Relaxed structures: CaH2

One point defect at a time was put into CaH2: Ca vacancy; H interstitial; F interstitial. The perfect cell has 24 atoms. Its lattice was held, and the atoms relaxed.

A neutral Ca vacancy in CaH2 (Pnma), 24-atom cell, relaxed in PBE (VASP):
23
Lattice="-5.9033 3.573 0 5.9033 3.573 0 0 -3.573 -6.7693" pbc="T T T"
H 0.932 -0.7 -6.322
H 0.968 2.823 -6.283
Ca -1.298 -0.694 -5.976
Ca -1.29 2.8 -5.96
H -3.109 1.074 -5.455
H 2.955 1.073 -5.436
H 0.136 1.088 -4.837
H 5.815 1.034 -4.741
Ca 1.627 -0.714 -4.205
Ca 1.665 2.899 -4.162
H -2.004 -0.713 -3.831
H -2.09 2.868 -3.845
H 1.939 1.058 -2.819
H -0.539 2.423 -2.82
H 1.226 4.741 -2.732
Ca -1.613 4.639 -2.621
H -0.052 2.707 -2.284
H 3.067 2.628 -1.024
H -2.798 3.075 -1.01
Ca 1.453 1.05 -0.584
H -0.577 4.647 -0.626
Ca 1.786 4.645 -0.597
H -0.83 1.019 -0.487

A neutral H interstitial in CaH2 (Pnma), 24-atom cell, spin-polarized, relaxed in r2SCAN (VASP):
25
Lattice="-5.8951 3.5586 0 5.8951 3.5586 0 0 -3.5586 -6.7716" pbc="T T T"
H 0.922 -0.89 -6.231
H 0.797 2.669 -6.233
Ca -1.393 2.669 -6.01
Ca -1.29 -0.89 -5.887
H 2.85 0.84 -5.495
H -3.045 0.939 -5.495
H -0.056 0.828 -4.547
H -0.056 4.51 -4.547
Ca 1.658 -0.89 -4.085
Ca 1.612 2.669 -4.125
H -1.971 2.669 -3.845
H 3.846 2.669 -3.82
H -3.702 0.907 -2.811
H 2.193 0.872 -2.811
Ca -1.418 0.877 -2.639
Ca -1.418 4.461 -2.639
H 0.247 2.669 -2.19
H 0.248 -0.89 -2.123
H -2.654 2.669 -1.223
H 3.144 2.669 -1.142
Ca 1.443 0.91 -0.671
Ca 1.443 4.428 -0.671
H -0.844 0.934 -0.457
H -0.844 4.404 -0.457
H -3.119 2.669 -0.36

A neutral H interstitial in CaH2 (Pnma), 24-atom cell, spin-polarized, relaxed in PBE (VASP):
25
Lattice="-5.9033 3.573 0 5.9033 3.573 0 0 -3.573 -6.7693" pbc="T T T"
H 0.806 2.68 -6.26
H 0.943 -0.893 -6.239
Ca -1.389 2.68 -6.028
Ca -1.264 -0.893 -5.888
H 2.869 0.846 -5.51
H -3.035 0.94 -5.51
H -0.045 0.835 -4.569
H -0.045 4.525 -4.569
Ca 1.67 -0.893 -4.084
Ca 1.621 2.68 -4.141
H -1.971 2.68 -3.845
H 3.857 2.68 -3.834
H -3.701 0.909 -2.822
H 2.202 0.878 -2.822
Ca -1.415 0.873 -2.656
Ca -1.415 4.486 -2.656
H 0.245 2.68 -2.198
H 0.245 -0.893 -2.137
H 3.159 2.68 -1.169
H -2.78 2.68 -1.035
Ca 1.451 0.921 -0.684
Ca 1.451 4.439 -0.684
H -0.84 0.944 -0.474
H -0.84 4.415 -0.474
H -3.19 2.68 -0.197

A neutral F interstitial in CaH2 (Pnma), 24-atom cell, spin-polarized, relaxed in r2SCAN (VASP):
25
Lattice="-5.8951 3.5586 0 5.8951 3.5586 0 0 -3.5586 -6.7716" pbc="T T T"
H 0.825 -1.018 -6.273
H -2.849 0.787 -6.304
F 0.84 2.656 -6.251
Ca -1.459 -0.994 -6.053
Ca -1.488 2.6 -6.063
H 2.753 0.77 -5.601
H -3.219 0.873 -5.394
H -0.284 0.79 -4.588
H -0.265 4.422 -4.508
Ca 1.404 -0.938 -4.084
Ca 1.394 2.605 -4.055
H -2.19 2.599 -3.912
H 3.656 2.609 -3.921
H 2.032 0.826 -2.923
H 1.942 4.389 -2.865
Ca -1.687 0.823 -2.66
Ca -1.63 4.382 -2.606
H 0.024 -0.883 -2.2
H 0.044 2.536 -2.173
H -2.852 2.545 -1.259
H 3.008 2.625 -1.248
Ca 1.26 0.828 -0.876
Ca 1.379 4.367 -0.713
H -0.96 0.812 -0.509
H -0.825 4.361 -0.5

A neutral F interstitial in CaH2 (Pnma), 24-atom cell, spin-polarized, relaxed in PBE (VASP):
25
Lattice="-5.9033 3.573 0 5.9033 3.573 0 0 -3.573 -6.7693" pbc="T T T"
H -2.811 0.794 -6.397
H 0.823 -1.026 -6.26
F 0.85 2.673 -6.233
Ca -1.497 2.617 -6.058
Ca -1.464 -1.003 -6.042
H 2.759 0.758 -5.587
H -3.138 0.874 -5.513
H -0.283 0.786 -4.574
H -0.264 4.452 -4.491
Ca 1.402 -0.936 -4.069
Ca 1.387 2.613 -4.027
H -2.195 2.61 -3.908
H 3.648 2.619 -3.915
H 2.032 0.828 -2.913
H 1.946 4.41 -2.866
Ca -1.697 0.825 -2.664
Ca -1.64 4.399 -2.592
H 0.012 -0.886 -2.187
H 0.036 2.55 -2.149
H -2.858 2.558 -1.256
H 2.995 2.63 -1.244
Ca 1.24 0.836 -0.878
Ca 1.379 4.381 -0.701
H -0.976 0.817 -0.505
H -0.832 4.377 -0.48
